Crystal record: SrIr2In2 (I4/mmm)

The starting structure is a calculated one from the Open Quantum Materials Database.

Structure relaxed by r2SCAN in our DFT code. Relaxed separately: the hybrid HSE06 (our DFT code).

Computing times, on virtual CPUs of a shared AMD EPYC server
Method | k-points | One run
r2SCAN (our DFT code) | 9×9×9 | 49 s on 1 CPU
r2SCAN+rVV10 (our DFT code) | 9×9×9 | 28 s on 1 CPU
MS-B86bl (VASP) | 9×9×9 | not given
HSE06 (our DFT code) | 7×7×7 | 41 s on 4 CPUs
HSEsol (our DFT code) | 7×7×7 | 42 s on 4 CPUs
One run is the wall time to compute the 5-atom cell from scratch, at fixed geometry with those k-points, plus any analysis of its bands, orbitals and charges, which differs between methods.

The plasma energy is the unscreened one, from the bands' slopes on the Fermi surface, which was sampled on a fine grid of its own, and not on the k-mesh. It is not the plasmon's energy, which is shifted by transitions between bands. Among metals that have been measured, Drude fits to optical data mostly come within 10% of such values for simple and noble metals. They are up to about 40% lower for transition metals and their compounds, and lower still for strongly correlated ones. The mean over directions is a root mean square. Spin-orbit coupling can matter with Ir: in tests on metals with 5d elements, it lowered the plasma energy by 5% typically and 17% at most. The resistivity is only the part that phonons cause in a perfect, ordered crystal, by the Boltzmann equation with harmonic phonons and no thermal expansion. In tests, half of 74 compounds measured 1.1 to 2 times r2SCAN's value, or 1.2 to 2.1 times PBEsol's, in part from their defects. A quarter measured more, carbides often several times as much, and a few about a third less than was computed. Spin-orbit coupling is left out, and can matter with Ir: in tests with Ta, W, Re, Ir and Pt, leaving it out put the resistivity 4 to 36% low. The mean over directions is the inverse of the mean conductivity, and is near a polycrystal's value. HSE06 tends to make a metal's bands too wide and its moments too large, so a GGA is often nearer to measurement.

The crystal is tetragonal (I4/mmm). Its primitive cell in fractional coordinates:
a, b, c = 4.505, 4.505, 6.387 Å; α, β, γ = 110.65°, 69.35°, 90°
Sr 0 0 0
In 0.75 0.75 0.5
In 0.25 0.25 0.5
Ir 0.3905 0.6095 0.219
Ir 0.6095 0.3905 0.781

Method | Formation energy (eV/atom) | Volume per atom (Å³) | Resistivity from phonons at 300 K (mean over directions), in μΩ cm | Drude plasma energy (mean over directions), in eV
r2SCAN | −0.425 | 22.47 | 17.0 | 4.42
HSE06 | −0.371 | 22.39 | n/a | n/a

It has no band gap in r2SCAN. It has none in HSE06 or HSEsol either. Local-orbital BLYP in the program SIESTA disagrees on the volume per atom, giving 24.14 Å³.

At 0 K, r2SCAN finds no imaginary vibration in a supercell of 135 atoms.